Relaxed structures: Cu3PS4

In Cu3PS4, every Cu atom was replaced by Li, Ag or Au. Each began in the structure of Cu3PS4, and the atoms and the lattice relaxed within its symmetry.

Cu3PS4 (I-42m), relaxed in PBEsol (VASP):
{"group": "I-42m", "cell": {"a": 5.148, "c": 10.147}, "sites": [["Cu", "2a", 0, 0, 0], ["Cu", "4d", 0, 0.5, 0.25], ["P", "2b", 0, 0, 0.5], ["S", "8i", 0.2344, 0.2344, 0.6204]]}

Ag3PS4 (I-42m), relaxed in r2SCAN (VASP):
{"group": "I-42m", "cell": {"a": 5.66, "c": 10.798}, "sites": [["Ag", "2a", 0, 0, 0], ["Ag", "4d", 0, 0.5, 0.25], ["P", "2b", 0, 0, 0.5], ["S", "8i", 0.2103, 0.2103, 0.6096]]}

Ag3PS4 (I-42m), relaxed in PBEsol (VASP):
{"group": "I-42m", "cell": {"a": 5.567, "c": 10.739}, "sites": [["Ag", "2a", 0, 0, 0], ["Ag", "4d", 0, 0.5, 0.25], ["P", "2b", 0, 0, 0.5], ["S", "8i", 0.215, 0.215, 0.6111]]}

Au3PS4 (I-42m), unstable to distortion according to a learned potential, relaxed in r2SCAN (VASP):
{"group": "I-42m", "cell": {"a": 5.571, "c": 10.809}, "sites": [["Au", "2a", 0, 0, 0], ["Au", "4d", 0, 0.5, 0.25], ["P", "2b", 0, 0, 0.5], ["S", "8i", 0.2163, 0.2163, 0.6106]]}

Au3PS4 (I-42m), unstable to distortion according to a learned potential, relaxed in PBEsol (VASP):
{"group": "I-42m", "cell": {"a": 5.508, "c": 10.768}, "sites": [["Au", "2a", 0, 0, 0], ["Au", "4d", 0, 0.5, 0.25], ["P", "2b", 0, 0, 0.5], ["S", "8i", 0.2205, 0.2205, 0.6122]]}
